Relaxed structures: B7N5P2

The amount of Te in B7N5P2 was varied, by putting it in place of one P atom (site 1 of 2) in cells of 42 and 28 atoms. In each cell the atoms and the lattice relaxed.

Te substituting for P (site 1 of 2) in B7N5P2 (R3m), 16.7% Te, relaxed in r2SCAN:
42
Lattice="0.0002 -4.7405 -0.0006 -4.1057 2.3704 0.0011 1.372 -0.7921 -16.3955" pbc="T T T"
B 0.003 -3.162 -16.307
B -1.366 -0.792 -16.305
B -2.734 1.579 -16.306
N 0.003 -3.162 -14.759
N -1.365 -0.792 -14.757
N -2.734 1.579 -14.758
B -1.365 -2.372 -14.244
B -2.734 -0.002 -14.245
B 0.003 -0.002 -14.244
N -1.365 -2.372 -12.692
N -2.734 -0.002 -12.694
N 0.004 -0.002 -12.692
B -2.733 -1.583 -12.185
B 0.004 -1.582 -12.185
B -1.365 0.788 -12.185
P -2.734 -1.572 -10.208
P 0.012 -1.587 -10.208
P -1.374 0.784 -10.208
B -0.008 -3.169 -9.354
B -2.733 -3.149 -9.353
B -1.355 -0.798 -9.354
N -2.733 -3.152 -7.767
N -0.005 -3.168 -7.767
N -1.356 -0.797 -7.767
B -2.733 -0.002 -7.498
B -1.365 -2.372 -7.233
B 0.003 -0.002 -7.233
Te -2.738 0.001 -5.296
P -1.369 -2.37 -5.038
P -0.001 0 -5.038
B -1.264 -3.889 -4.017
B -2.738 -1.701 -4.016
B -0.107 -1.518 -4.016
N -1.366 -3.948 -2.487
N -2.738 -1.584 -2.486
N -0.005 -1.577 -2.486
B 0.002 -3.158 -1.976
B -1.372 -0.788 -1.975
B -2.738 1.578 -1.974
N 0.002 -3.159 -0.427
N -1.372 -0.788 -0.426
N -2.738 1.578 -0.426

Te substituting for P (site 1 of 2) in B7N5P2 (R3m), 16.7% Te, relaxed in PBEsol:
42
Lattice="-0.0002 -4.6789 -0.0001 -4.0518 2.3393 0.0002 1.3511 -0.78 -16.5449" pbc="T T T"
B 0 -3.12 -16.448
B -1.35 -0.78 -16.446
B -2.701 1.559 -16.448
N 0 -3.12 -14.893
N -1.35 -0.78 -14.891
N -2.701 1.559 -14.893
B -1.35 -2.34 -14.385
B -2.7 -0.001 -14.386
B 0.001 0 -14.385
N -1.35 -2.34 -12.824
N -2.701 0 -12.828
N 0.001 0 -12.824
B -1.349 -3.899 -12.326
B -2.7 -1.561 -12.326
B 0 -1.56 -12.329
P 0.016 -1.569 -10.34
P -2.701 -1.542 -10.338
P -1.366 0.77 -10.338
B -2.702 -3.101 -9.411
B -0.017 -3.129 -9.411
B -1.334 -0.79 -9.411
N -2.702 -3.096 -7.844
N -0.02 -3.131 -7.844
N -1.331 -0.791 -7.843
B -2.701 0 -7.649
B -1.351 -2.34 -7.314
B 0 0 -7.314
Te -2.701 0 -5.418
P -1.351 -2.34 -5.093
P 0 0 -5.093
B -1.248 -3.84 -3.998
B -2.701 -1.678 -3.998
B -0.103 -1.5 -3.998
N -1.348 -3.897 -2.474
N -2.701 -1.564 -2.474
N -0.003 -1.558 -2.474
B 0.003 -3.118 -1.968
B -1.354 -0.778 -1.968
B -2.701 1.556 -1.968
N 0.002 -3.118 -0.412
N -1.353 -0.779 -0.412
N -2.701 1.557 -0.412

Te substituting for P (site 1 of 2) in B7N5P2 (R3m), 16.7% Te, relaxed in HSE06:
42
Lattice="0.0002 -4.7226 -0.001 -4.0901 2.3614 0.0019 1.3691 -0.7905 -16.3328" pbc="T T T"
B 0.004 -3.151 -16.248
B -1.359 -0.79 -16.245
B -2.722 1.572 -16.246
N 0.005 -3.151 -14.702
N -1.358 -0.79 -14.699
N -2.722 1.572 -14.7
B -1.358 -2.364 -14.193
B -2.722 -0.003 -14.193
B 0.005 -0.003 -14.193
N -1.358 -2.365 -12.642
N -2.721 -0.003 -12.644
N 0.006 -0.003 -12.642
B -2.721 -1.577 -12.143
B 0.006 -1.578 -12.144
B -1.358 0.784 -12.143
P -2.72 -1.568 -10.166
P 0.015 -1.583 -10.168
P -1.366 0.778 -10.166
B -0.005 -3.158 -9.312
B -2.72 -3.139 -9.311
B -1.345 -0.798 -9.31
N -0.004 -3.158 -7.735
N -2.72 -3.14 -7.734
N -1.346 -0.797 -7.733
B -2.719 -0.004 -7.475
B -1.357 -2.365 -7.205
B 0.006 -0.004 -7.205
Te -2.729 0.001 -5.284
P -1.365 -2.36 -5.009
P -0.001 0.001 -5.009
B -1.266 -3.878 -4.001
B -2.728 -1.687 -4
B -0.102 -1.515 -4
N -1.364 -3.933 -2.476
N -2.729 -1.575 -2.475
N -0.004 -1.572 -2.476
B 0.001 -3.146 -1.972
B -1.368 -0.784 -1.971
B -2.729 1.572 -1.97
N 0 -3.146 -0.425
N -1.367 -0.785 -0.424
N -2.728 1.573 -0.423

Te substituting for P (site 1 of 2) in B7N5P2 (R3m), 25% Te, relaxed in r2SCAN:
28
Lattice="-1.367 2.3677 0 1.367 2.3677 0 0 -1.5784 -34.3764" pbc="T T T"
N 0 3.157 -33.177
B 0 1.578 -32.669
N 0 1.578 -31.112
B 0 0 -30.608
P 0 0 -28.632
B 0 3.157 -27.783
N 0 3.157 -26.209
B 0 1.578 -25.74
Te 0 1.578 -23.396
B 0 0 -20.435
N 0 0 -18.919
B 0 3.157 -18.414
N 0 3.157 -16.855
B 0 1.578 -16.347
N 0 1.578 -14.79
B 0 0 -14.284
N 0 0 -12.724
B 0 3.157 -12.222
P 0 3.157 -10.243
B 0 1.578 -9.39
N 0 1.578 -7.819
B 0 0 -7.33
P 0 0 -5.348
B 0 3.157 -4.482
N 0 3.157 -2.923
B 0 1.578 -2.419
N 0 1.578 -0.865
B 0 0 -0.354

Te substituting for P (site 1 of 2) in B7N5P2 (R3m), 25% Te, relaxed in PBEsol:
28
Lattice="-1.3554 2.3477 0 1.3554 2.3477 0 0 -1.5651 -34.2663" pbc="T T T"
N 0 3.13 -33.029
B 0 1.565 -32.526
N 0 1.565 -30.963
B 0 0 -30.468
P 0 0 -28.482
B 0 3.13 -27.574
N 0 3.13 -26.015
B 0 1.565 -25.553
Te 0 1.565 -23.184
B 0 0 -20.465
N 0 0 -18.948
B 0 3.13 -18.445
N 0 3.13 -16.885
B 0 1.565 -16.38
N 0 1.565 -14.822
B 0 0 -14.319
N 0 0 -12.755
B 0 3.13 -12.26
P 0 3.13 -10.274
B 0 1.565 -9.367
N 0 1.565 -7.808
B 0 0 -7.324
P 0 0 -5.339
B 0 3.13 -4.432
N 0 3.13 -2.883
B 0 1.565 -2.382
N 0 1.565 -0.826
B 0 0 -0.32

Te substituting for P (site 1 of 2) in B7N5P2 (R3m), 25% Te, relaxed in HSE06:
28
Lattice="-1.3621 2.3592 0 1.3621 2.3592 0 0 -1.5728 -34.1292" pbc="T T T"
N 0 3.146 -32.92
B 0 1.573 -32.417
N 0 1.573 -30.863
B 0 0 -30.366
P 0 0 -28.393
B 0 3.146 -27.546
N 0 3.146 -25.983
B 0 1.573 -25.518
Te 0 1.573 -23.18
B 0 0 -20.333
N 0 0 -18.818
B 0 3.146 -18.321
N 0 3.146 -16.763
B 0 1.573 -16.262
N 0 1.573 -14.706
B 0 0 -14.206
N 0 0 -12.648
B 0 3.146 -12.154
P 0 3.146 -10.179
B 0 1.573 -9.332
N 0 1.573 -7.77
B 0 0 -7.286
P 0 0 -5.308
B 0 3.146 -4.451
N 0 3.146 -2.898
B 0 1.573 -2.4
N 0 1.573 -0.847
B 0 0 -0.343
